Relaxed structures: HfSnO4

In HfSnO4, every Hf atom was replaced by Si or Zr. Each began in the structure of HfSnO4, and the atoms and the lattice relaxed within its symmetry.

HfSnO4 (P21/c), relaxed in r2SCAN:
{"group": "P2_1/c", "cell": {"a": 5.784, "b": 4.797, "c": 5.77, "beta": 112.2}, "sites": [["Hf", "2d", 0.5, 0, 0.5], ["O", "4e", 0.1518, 0.6991, 0.8468], ["O", "4e", 0.3458, 0.1909, 0.1503], ["Sn", "2a", 0, 0, 0]]}

SiSnO4 (P21/c), relaxed in r2SCAN:
{"group": "P2_1/c", "cell": {"a": 5.264, "b": 4.535, "c": 5.279, "beta": 111.69}, "sites": [["O", "4e", 0.1767, 0.6578, 0.8833], ["O", "4e", 0.3735, 0.2126, 0.1817], ["Si", "2d", 0.5, 0, 0.5], ["Sn", "2a", 0, 0, 0]]}

ZrSnO4 (P21/c), relaxed in r2SCAN:
{"group": "P2_1/c", "cell": {"a": 5.809, "b": 4.812, "c": 5.786, "beta": 111.95}, "sites": [["O", "4e", 0.1503, 0.7005, 0.8446], ["O", "4e", 0.344, 0.1885, 0.1481], ["Sn", "2a", 0, 0, 0], ["Zr", "2d", 0.5, 0, 0.5]]}

ZrSnO4 (P21/c), relaxed in PBEsol:
{"group": "P2_1/c", "cell": {"a": 5.809, "b": 4.808, "c": 5.781, "beta": 111.95}, "sites": [["O", "4e", 0.1518, 0.6996, 0.8461], ["O", "4e", 0.3451, 0.1892, 0.1495], ["Sn", "2a", 0, 0, 0], ["Zr", "2d", 0.5, 0, 0.5]]}
